Orthorhombic MgZn5Te6 from first principles

The starting structure is that of ZnTe (F-43m), with 1/6 of the Zn replaced by Mg in one ordered arrangement.

Structure relaxed by PBEsol in the program VASP. Also run on that structure: the hybrid HSE06@PBE (GPAW) and r2SCAN (GPAW). Relaxed separately: the machine-learned potential PET-OMAD-S.

Computing times, on virtual CPUs of a shared server
Method | k-points | One run
PBEsol (VASP) | 5×2×4 | not given
r2SCAN (GPAW) | 5×2×4 | 19 min on 8 CPUs
HSE06@PBE (GPAW) | 3×1×2 | 67 s on 4 CPUs
PET-OMAD-S | n/a | under 1 s on 1 CPU
One run is the wall time to compute the 12-atom cell from scratch, at fixed geometry with those k-points, plus any analysis of its bands, orbitals and charges, which differs between methods.

Spin-orbit coupling is left out of the properties listed below, though the crystal holds Te.

The crystal is orthorhombic (Pmm2). Its primitive cell in extended XYZ format, in Å:
12
Lattice="4.3339 0 0 0 13.0372 0 0 0 6.1204" pbc="T T T"
Mg 0 0 3.059
Zn 2.167 10.784 6.119
Zn 0 8.638 3.065
Zn 2.167 6.519 0.01
Zn 0 4.399 3.065
Zn 2.167 2.253 6.119
Te 2.167 0 1.367
Te 0 10.748 4.624
Te 2.167 8.659 1.557
Te 0 6.519 4.617
Te 2.167 4.378 1.557
Te 0 2.289 4.624

Mg has 4 Te at 2.75 to 2.77 Å; Zn has 4 Te at 2.62 to 2.64 Å.

Property | Method and value
Band gap (eV) | PBEsol gives 1.34, HSE06@PBE gives 2.28, r2SCAN gives 2.01
Formation energy (eV/atom) | PBEsol gives −0.460, PET-OMAD-S gives −0.467
Volume per atom (Å³) | PBEsol gives 28.82, PET-OMAD-S gives 28.84
Mean static permittivity | PBEsol gives 11.0
Bulk modulus (GPa) | PBEsol gives 47, PET-OMAD-S gives 46
Harmonic-mean electron mass (m_e) | PBEsol gives 0.097
Harmonic-mean hole mass (m_e) | PBEsol gives 0.21

In PBEsol the gap is direct; the valence edge is mainly Te p; the conduction edge is mainly Zn s and Te s.

At 0 K, PBEsol finds no imaginary vibration at the zone centre.